Crystal record: Hf2Ni3Ge (P63/mmc)

The starting structure is that of Zr2Fe3Si (P63/mmc), with Fe replaced by Ni, Zr replaced by Hf, and Si replaced by Ge.

VASP relaxed the atoms and the lattice in PBE, with PBE PAW potentials (Ni_pv, Ge_d, Hf_pv), a 520 eV cutoff, Gaussian smearing of 0.1 eV and 6×6×4 k-points along the computed cell's own vectors. The spins are collinear and spin–orbit coupling is left out, so no moment has an orbital part. An atom's moment is the part within a sphere round it, so the atoms' moments needn't add up to the cell's.

Computing times, on virtual CPUs of a shared server
Method | k-points | Work | Runs | Total CPU time
PBE (VASP) | 6×6×4 | 1 cell of 12 atoms, relaxed | 6 | 6.6 h
A total includes any relaxation, mostly from another method's geometry, and further runs for band edges, spin states, other properties or references, whose cells and meshes can differ.

The PBE formation energy is against the pure elements, each relaxed by the same method, and has no fitted corrections. In a test on known compounds, such values lay typically 0.05 eV per atom from measured enthalpies, and over 0.18 in one case of ten. It doesn't show whether the crystal is stable against other compounds.

Net spin moment of the 12-atom cell: PBE gives 0.00 μB
Formation energy: PBE gives −0.554 eV/atom
Volume: PBE gives 14.33 Å³ per atom

In PBE the state given has no atom with a moment of 0.1 μB or more, and no gap or one of under 0.1 eV. Its spins started with sizes of 1.5 μB on Ni. The crystal was first relaxed from a start with parallel spins, and two other patterns of signs were then tried at that geometry. Both ended with much the same moments as the first. An order that wasn't tried may lie lower. The relaxation kept the symmetry of the atoms and their starting spins. Any distortions of under 0.02 Å were then averaged out.

The crystal is hexagonal, P63/mmc (No. 194), with a = 5.024 Å, c = 7.867 Å. These and the sites are of the conventional cell, and the computed one has 12 atoms.

Element | Site | Position | Spin moment in PBE (μB)
Ni | 6h | 0.3408, 0.1704, 1/4 | 0.00
Ge | 2a | 0, 0, 0 | 0.00
Hf | 4f | 1/3, 2/3, 0.0540 | 0.00